Relaxed structures: Pb5HgS6

Biaxial strain was applied to Pb5HgS6 in the (001) plane. Positive strain is tensile. Indices refer to the conventional cell of the ordered crystal (C2/m). On the cubic axes of the simpler crystal in which Hg and Pb aren't told apart, (001) is of the type {111}. The atoms and the rest of the lattice relaxed, so that the only stress is the imposed one.

Pb5HgS6 (C2/m), unstable to distortion according to a learned potential, relaxed in HSE06 (VASP):
{"group": "C2/m", "cell": {"a": 7.263, "b": 12.402, "c": 7.303, "beta": 110.04}, "sites": [["Hg", "2d", 0, 0.5, 0.5], ["Pb", "2a", 0, 0, 0], ["Pb", "4g", 0, 0.3375, 0], ["Pb", "4h", 0, 0.169, 0.5], ["S", "4i", 0.2408, 0.5, 0.2378], ["S", "8j", 0.2324, 0.3428, 0.7329]]}

Pb5HgS6 (C2/m), unstable to distortion according to a learned potential, relaxed in PBEsol (GPAW):
{"group": "C2/m", "cell": {"a": 7.15, "b": 12.293, "c": 7.185, "beta": 109.78}, "sites": [["Hg", "2d", 0, 0.5, 0.5], ["Pb", "2a", 0, 0, 0], ["Pb", "4g", 0, 0.3337, 0], ["Pb", "4h", 0, 0.1669, 0.5], ["S", "4i", 0.24, 0.5, 0.2455], ["S", "8j", 0.2367, 0.3412, 0.7374]]}

Pb5HgS6 (C2/m), unstable to distortion according to a learned potential, relaxed in r2SCAN (VASP):
{"group": "C2/m", "cell": {"a": 7.266, "b": 12.433, "c": 7.3, "beta": 109.99}, "sites": [["Hg", "2d", 0, 0.5, 0.5], ["Pb", "2a", 0, 0, 0], ["Pb", "4g", 0, 0.3361, 0], ["Pb", "4h", 0, 0.168, 0.5], ["S", "4i", 0.2411, 0.5, 0.2402], ["S", "8j", 0.2343, 0.3419, 0.7349]]}

Pb5HgS6 (C2/m), -1.6% biaxial strain in the (001) plane, relaxed in HSE06 (VASP):
{"group": "C2/m", "cell": {"a": 7.146, "b": 12.202, "c": 7.398, "beta": 109.43}, "sites": [["Hg", "2d", 0, 0.5, 0.5], ["Pb", "2a", 0, 0, 0], ["Pb", "4g", 0, 0.3359, 0], ["Pb", "4h", 0, 0.168, 0.5], ["S", "4i", 0.2397, 0.5, 0.2365], ["S", "8j", 0.232, 0.3426, 0.7327]]}

Pb5HgS6 (C2/m), -1.6% biaxial strain in the (001) plane, relaxed in PBEsol (GPAW):
{"group": "C2/m", "cell": {"a": 7.036, "b": 12.096, "c": 7.294, "beta": 109.17}, "sites": [["Hg", "2d", 0, 0.5, 0.5], ["Pb", "2a", 0, 0, 0], ["Pb", "4g", 0, 0.3328, 0], ["Pb", "4h", 0, 0.1663, 0.5], ["S", "4i", 0.2392, 0.5, 0.2438], ["S", "8j", 0.2359, 0.3413, 0.7368]]}

Pb5HgS6 (C2/m), -1.6% biaxial strain in the (001) plane, relaxed in r2SCAN (VASP):
{"group": "C2/m", "cell": {"a": 7.15, "b": 12.233, "c": 7.401, "beta": 109.39}, "sites": [["Hg", "2d", 0, 0.5, 0.5], ["Pb", "2a", 0, 0, 0], ["Pb", "4g", 0, 0.3348, 0], ["Pb", "4h", 0, 0.1672, 0.5], ["S", "4i", 0.2401, 0.5, 0.2387], ["S", "8j", 0.2337, 0.3418, 0.7345]]}

Pb5HgS6 (C2/m), -0.8% biaxial strain in the (001) plane, relaxed in HSE06 (VASP):
{"group": "C2/m", "cell": {"a": 7.204, "b": 12.302, "c": 7.351, "beta": 109.73}, "sites": [["Hg", "2d", 0, 0.5, 0.5], ["Pb", "2a", 0, 0, 0], ["Pb", "4g", 0, 0.3366, 0], ["Pb", "4h", 0, 0.1685, 0.5], ["S", "4i", 0.2402, 0.5, 0.2372], ["S", "8j", 0.2322, 0.3427, 0.7328]]}

Pb5HgS6 (C2/m), -0.8% biaxial strain in the (001) plane, relaxed in PBEsol (GPAW):
{"group": "C2/m", "cell": {"a": 7.093, "b": 12.195, "c": 7.239, "beta": 109.47}, "sites": [["Hg", "2d", 0, 0.5, 0.5], ["Pb", "2a", 0, 0, 0], ["Pb", "4g", 0, 0.3333, 0], ["Pb", "4h", 0, 0.1666, 0.5], ["S", "4i", 0.2396, 0.5, 0.2447], ["S", "8j", 0.2363, 0.3413, 0.7371]]}

Pb5HgS6 (C2/m), -0.8% biaxial strain in the (001) plane, relaxed in r2SCAN (VASP):
{"group": "C2/m", "cell": {"a": 7.208, "b": 12.332, "c": 7.35, "beta": 109.69}, "sites": [["Hg", "2d", 0, 0.5, 0.5], ["Pb", "2a", 0, 0, 0], ["Pb", "4g", 0, 0.3354, 0], ["Pb", "4h", 0, 0.1676, 0.5], ["S", "4i", 0.2406, 0.5, 0.2395], ["S", "8j", 0.2341, 0.3419, 0.7348]]}

Pb5HgS6 (C2/m), +0.8% biaxial strain in the (001) plane, relaxed in HSE06 (VASP):
{"group": "C2/m", "cell": {"a": 7.32, "b": 12.5, "c": 7.257, "beta": 110.34}, "sites": [["Hg", "2d", 0, 0.5, 0.5], ["Pb", "2a", 0, 0, 0], ["Pb", "4g", 0, 0.3384, 0], ["Pb", "4h", 0, 0.1697, 0.5], ["S", "4i", 0.2413, 0.5, 0.2382], ["S", "8j", 0.2324, 0.343, 0.7328]]}

Pb5HgS6 (C2/m), +0.8% biaxial strain in the (001) plane, relaxed in PBEsol (GPAW):
{"group": "C2/m", "cell": {"a": 7.208, "b": 12.391, "c": 7.13, "beta": 110.09}, "sites": [["Hg", "2d", 0, 0.5, 0.5], ["Pb", "2a", 0, 0, 0], ["Pb", "4g", 0, 0.3342, 0], ["Pb", "4h", 0, 0.1672, 0.5], ["S", "4i", 0.2404, 0.5, 0.2462], ["S", "8j", 0.2369, 0.3412, 0.7376]]}

Pb5HgS6 (C2/m), +0.8% biaxial strain in the (001) plane, relaxed in r2SCAN (VASP):
{"group": "C2/m", "cell": {"a": 7.324, "b": 12.531, "c": 7.25, "beta": 110.3}, "sites": [["Hg", "2d", 0, 0.5, 0.5], ["Pb", "2a", 0, 0, 0], ["Pb", "4g", 0, 0.3369, 0], ["Pb", "4h", 0, 0.1685, 0.5], ["S", "4i", 0.2416, 0.5, 0.2408], ["S", "8j", 0.2345, 0.342, 0.735]]}

Pb5HgS6 (C2/m), +1.6% biaxial strain in the (001) plane, relaxed in HSE06 (VASP):
{"group": "C2/m", "cell": {"a": 7.378, "b": 12.599, "c": 7.212, "beta": 110.66}, "sites": [["Hg", "2d", 0, 0.5, 0.5], ["Pb", "2a", 0, 0, 0], ["Pb", "4g", 0, 0.3394, 0], ["Pb", "4h", 0, 0.1703, 0.5], ["S", "4i", 0.2418, 0.5, 0.2385], ["S", "8j", 0.2324, 0.3431, 0.7326]]}

Pb5HgS6 (C2/m), +1.6% biaxial strain in the (001) plane, relaxed in PBEsol (GPAW):
{"group": "C2/m", "cell": {"a": 7.265, "b": 12.49, "c": 7.076, "beta": 110.41}, "sites": [["Hg", "2d", 0, 0.5, 0.5], ["Pb", "2a", 0, 0, 0], ["Pb", "4g", 0, 0.3347, 0], ["Pb", "4h", 0, 0.1675, 0.5], ["S", "4i", 0.2407, 0.5, 0.2469], ["S", "8j", 0.2372, 0.3412, 0.7377]]}

Pb5HgS6 (C2/m), +1.6% biaxial strain in the (001) plane, relaxed in r2SCAN (VASP):
{"group": "C2/m", "cell": {"a": 7.382, "b": 12.63, "c": 7.2, "beta": 110.63}, "sites": [["Hg", "2d", 0, 0.5, 0.5], ["Pb", "2a", 0, 0, 0], ["Pb", "4g", 0, 0.3378, 0], ["Pb", "4h", 0, 0.169, 0.5], ["S", "4i", 0.2421, 0.5, 0.2412], ["S", "8j", 0.2346, 0.3421, 0.735]]}

Pb5HgS6 (C2/m), +1.6% biaxial strain in the (001) plane, other dimensions held, relaxed in HSE06 (VASP):
{"group": "C2/m", "cell": {"a": 7.378, "b": 12.599, "c": 7.315, "beta": 110.33}, "sites": [["Hg", "2d", 0, 0.5, 0.5], ["Pb", "2a", 0, 0, 0], ["Pb", "4g", 0, 0.3409, 0], ["Pb", "4h", 0, 0.1716, 0.5], ["S", "4i", 0.2415, 0.5, 0.2351], ["S", "8j", 0.2306, 0.3438, 0.7306]]}

Pb5HgS6 (C2/m), +1.6% biaxial strain in the (001) plane, other dimensions held, relaxed in PBEsol (GPAW):
{"group": "C2/m", "cell": {"a": 7.265, "b": 12.49, "c": 7.198, "beta": 110.07}, "sites": [["Hg", "2d", 0, 0.5, 0.5], ["Pb", "2a", 0, 0, 0], ["Pb", "4g", 0, 0.3359, 0], ["Pb", "4h", 0, 0.1681, 0.5], ["S", "4i", 0.2408, 0.5, 0.2444], ["S", "8j", 0.2358, 0.3417, 0.7364]]}

Pb5HgS6 (C2/m), +1.6% biaxial strain in the (001) plane, other dimensions held, relaxed in r2SCAN (VASP):
{"group": "C2/m", "cell": {"a": 7.382, "b": 12.63, "c": 7.313, "beta": 110.28}, "sites": [["Hg", "2d", 0, 0.5, 0.5], ["Pb", "2a", 0, 0, 0], ["Pb", "4g", 0, 0.3393, 0], ["Pb", "4h", 0, 0.1701, 0.5], ["S", "4i", 0.242, 0.5, 0.2378], ["S", "8j", 0.2327, 0.3427, 0.733]]}
